Relaxed structures: KScTi2O6

In KScTi2O6, every Ti atom was replaced by Zr, Nb or Sn. Each began in the structure of KScTi2O6, and the atoms and the lattice relaxed within its symmetry.

KScZr2O6 (P4/mmm), held on the lattice of KScTi2O6, relaxed in PBE:
{"group": "P4/mmm", "cell": {"a": 3.876, "c": 7.675}, "sites": [["K", "1c", 0.5, 0.5, 0], ["O", "1a", 0, 0, 0], ["O", "1b", 0, 0, 0.5], ["O", "4i", 0, 0.5, 0.3033], ["Sc", "1d", 0.5, 0.5, 0.5], ["Zr", "2g", 0, 0, 0.2514]]}
